Crystal record: Ba4Mg (I4/m)

This crystal was built from Sr4Zn (I4/m) by replacing Sr by Ba, then replacing Zn by Mg.

How was it computed?
The geometry is from r2SCAN (our DFT code, 500 eV cutoff) under symmetry constraints. Values from PBEsol (our DFT code) and the machine-learned potential PET-OMat-S follow a separate relaxation.

Computing times, on virtual CPUs of a shared Intel Xeon server
Method | k-points | One run
r2SCAN (our DFT code) | 9×9×9 | 4.5 min on 2 CPUs
PBEsol (our DFT code) | 9×9×9 | 80 s on 2 CPUs
PET-OMat-S | n/a | under 1 s on 1 CPU
One run is the wall time to compute the 5-atom cell from scratch, at fixed geometry with those k-points, plus any analysis of its bands, orbitals and charges, which differs between methods.

The density of states is a broadened average over interpolated bands, and can be 20% or more from the value at the Fermi level itself.

Where are the atoms?
The crystal is tetragonal (I4/m). Its primitive cell in POSCAR format:
Ba4Mg
1.0
0 0 -4.4495
5.621 -5.621 -2.2248
-5.621 -5.621 2.2248
Mg Ba
1 4
Direct
0 0 0
0.5677 0.1913 0.3267
0.4323 0.8087 0.6733
0.759 0.6733 0.1913
0.241 0.3267 0.8087

What does the calculation predict?
Formation energy (eV/atom): r2SCAN gives −0.005, PBEsol gives −0.011, PET-OMat-S gives −0.007
Volume per atom (Å³): r2SCAN gives 56.23, PBEsol gives 50.41, PET-OMat-S gives 55.30
Bulk modulus (GPa): PET-OMat-S gives 9
Density of states at E_F (states/eV per atom): r2SCAN gives 1.40, PBEsol gives 1.60
Highest phonon at Γ (cm⁻¹): r2SCAN gives 159, PBEsol gives 160, PET-OMat-S gives 146

It has no band gap in r2SCAN. Local-orbital PBEsol in the program SIESTA disagrees on the volume per atom, giving 45.06 Å³.

What is known of its stability?
At 0 K, r2SCAN finds no imaginary vibration at the zone centre.